Relaxed structures: UB2

Films of UB2 were cut with (11-20) or (10-11) faces. Each has the bulk's composition, and bare surfaces. The in-plane lattice was held at the bulk's, and all atoms relaxed.

UB2 (P6/mmm), relaxed in r2SCAN+D4+SOC:
{"group": "P6/mmm", "cell": {"a": 3.08, "c": 3.988}, "sites": [["B", "2d", "1/3", "2/3", 0.5], ["U", "1a", 0, 0, 0]]}

The (11-20) surface of UB2 (P6/mmm), 10.7 Å film, relaxed in r2SCAN:
21
Lattice="4.0228 0 0 0 5.3293 0 0 0 22.1615" pbc="T T F"
U 0 2.665 6.532
B 2.011 0.843 6.552
B 2.011 4.486 6.552
U 0 0 7.899
B 2.011 1.795 8.021
B 2.011 3.534 8.021
B 2.011 0.88 9.543
B 2.011 4.449 9.543
U 0 2.665 9.592
U 0 0 11.081
B 2.011 1.767 11.081
B 2.011 3.563 11.081
B 2.011 0.88 12.619
U 0 2.665 12.569
B 2.011 4.449 12.619
B 2.011 1.795 14.14
B 2.011 3.534 14.14
U 0 0 14.263
B 2.011 0.843 15.61
U 0 2.665 15.63
B 2.011 4.486 15.61

The (11-20) surface of UB2 (P6/mmm), 10.7 Å film, relaxed in PBEsol:
21
Lattice="3.9857 0 0 0 5.2904 0 0 0 22.1615" pbc="T T F"
B 1.993 0.84 6.58
U 0 2.645 6.577
B 1.993 4.451 6.58
U 0 0 7.929
B 1.993 1.781 8.044
B 1.993 3.509 8.044
B 1.993 0.874 9.554
U 0 2.645 9.609
B 1.993 4.417 9.554
U 0 0 11.081
B 1.993 1.754 11.081
B 1.993 3.536 11.081
B 1.993 0.874 12.608
U 0 2.645 12.553
B 1.993 4.417 12.608
B 1.993 1.781 14.117
B 1.993 3.509 14.117
U 0 0 14.232
B 1.993 0.84 15.582
U 0 2.645 15.585
B 1.993 4.451 15.582

The (10-11) surface of UB2 (P6/mmm), 11.0 Å film, relaxed in r2SCAN:
15
Lattice="3.0768 0 0 -1.5384 4.8253 0 0 0 22.5493" pbc="T T F"
B 0 3.472 6.66
U 1.538 1.415 6.786
B 1.538 4.066 7.163
B 0 0.333 8.634
U 0 3 9.14
B 1.538 0.822 9.378
B 1.538 1.771 10.892
U 1.538 4.425 11.275
B 0 2.255 11.657
B 0 3.204 13.171
U 1.538 1.026 13.409
B 1.538 3.692 13.915
B 1.538 4.784 15.387
U 0 2.611 15.763
B 1.538 0.553 15.889

The (10-11) surface of UB2 (P6/mmm), 11.0 Å film, relaxed in PBEsol:
15
Lattice="3.0544 0 0 -1.5272 4.7836 0 0 0 22.5493" pbc="T T F"
B 0 3.47 6.692
U 1.527 1.432 6.855
B 1.527 4.062 7.192
B 0 0.335 8.663
U 0 2.969 9.151
B 1.527 0.813 9.402
B 1.527 1.757 10.897
U 1.527 4.387 11.275
B 0 2.234 11.652
B 0 3.178 13.147
U 1.527 1.022 13.398
B 1.527 3.656 13.887
B 1.527 4.713 15.357
U 0 2.558 15.694
B 1.527 0.521 15.857

The (10-11) surface of UB2 (P6/mmm), 11.0 Å film, relaxed in r2SCAN+D4+SOC:
15
Lattice="3.0795 0 0 -1.5398 4.7973 0 0 0 22.5493" pbc="T T F"
B 0 3.414 6.666
U 1.54 1.364 6.789
B 1.54 4.011 7.174
B 0 0.307 8.644
U 0 2.961 9.136
B 1.54 0.8 9.384
B 1.54 1.756 10.895
U 1.54 4.4 11.275
B 0 2.246 11.655
B 0 3.202 13.165
U 1.54 1.041 13.413
B 1.54 3.695 13.905
B 1.54 4.789 15.375
U 0 2.638 15.761
B 1.54 0.588 15.883
